Computed properties of ZrRhPtIn (I-4m2)

ZrRhPtIn was modelled from ScRhPtIn (I-4m2) by replacing Sc by Zr.

How was it computed?
The geometry is from r2SCAN (500 eV cutoff) under symmetry constraints. Values from PBEsol follow a separate relaxation.

Computing times, on virtual CPUs of a shared AMD EPYC server
Method | k-points | One run
r2SCAN | 12×12×12 | 1.8 min on 1 CPU
PBEsol | 12×12×12 | 63 s on 1 CPU
r2SCAN+SOC | 12×12×12 | 2.9 min on 1 CPU
HSE06 | 10×10×10 | 44 s on 8 CPUs
HSE12s | 10×10×10 | 94 s on 8 CPUs
One run is the wall time to compute the 4-atom cell from scratch, at fixed geometry with those k-points, plus any analysis of its bands, orbitals and charges, which differs between methods.

The plasma energy is the unscreened one, from the bands' slopes on the Fermi surface, which was sampled on a fine grid of its own, and not on the k-mesh. It is not the plasmon's energy, which is shifted by transitions between bands. Among metals that have been measured, Drude fits to optical data mostly come within 10% of such values for simple and noble metals. They are up to about 40% lower for transition metals and their compounds, and lower still for strongly correlated ones. The mean over directions is a root mean square. Spin-orbit coupling can matter with Pt: in tests on metals with 5d elements, it lowered the plasma energy by 5% typically and 17% at most. The product ρλ of resistivity and mean free path follows from the Fermi surface alone, which was sampled on a fine grid of its own, and not on the k-mesh. It assumes one mean free path λ for all electrons, and gives neither ρ nor λ by itself. The smaller it is, the less resistivity a thin film's or wire's surfaces add. As a guide to real films it is rough: among metals that have been measured, fits to resistivity against thickness match it for some, and are larger for most, at times tenfold. The mean over directions is a harmonic one, and can be far from the value in any one direction: here the values in the basal plane and along c differ by a factor of up to 1.7. Spin-orbit coupling can matter with Pt: in tests on W and Pt, it raised ρλ by 10 to 25%.

What does the calculation predict?
Formation energy (eV/atom): r2SCAN gives −0.874, PBEsol gives −0.794
Volume per atom (Å³): r2SCAN gives 17.28, PBEsol gives 16.92
Drude plasma energy (mean over directions), in eV: r2SCAN gives 2.11, PBEsol gives 2.01
Resistivity times mean free path, ρλ (mean over directions), in 10⁻¹⁶ Ω m²: r2SCAN gives 49.3, PBEsol gives 53.4

It has no band gap in r2SCAN. It has none in HSE06 or HSE12s either.

What is known of its stability?
At 0 K, r2SCAN finds no imaginary vibration in a supercell of 256 atoms.

Where are the atoms?
The crystal is tetragonal (I-4m2). Its primitive cell in fractional coordinates:
a, b, c = 4.863, 4.863, 4.863 Å; α, β, γ = 128.15°, 128.15°, 76.38°
Zr 0 0 0
Rh 0.25 0.75 0.5
In 0.5 0.5 0
Pt 0.75 0.25 0.5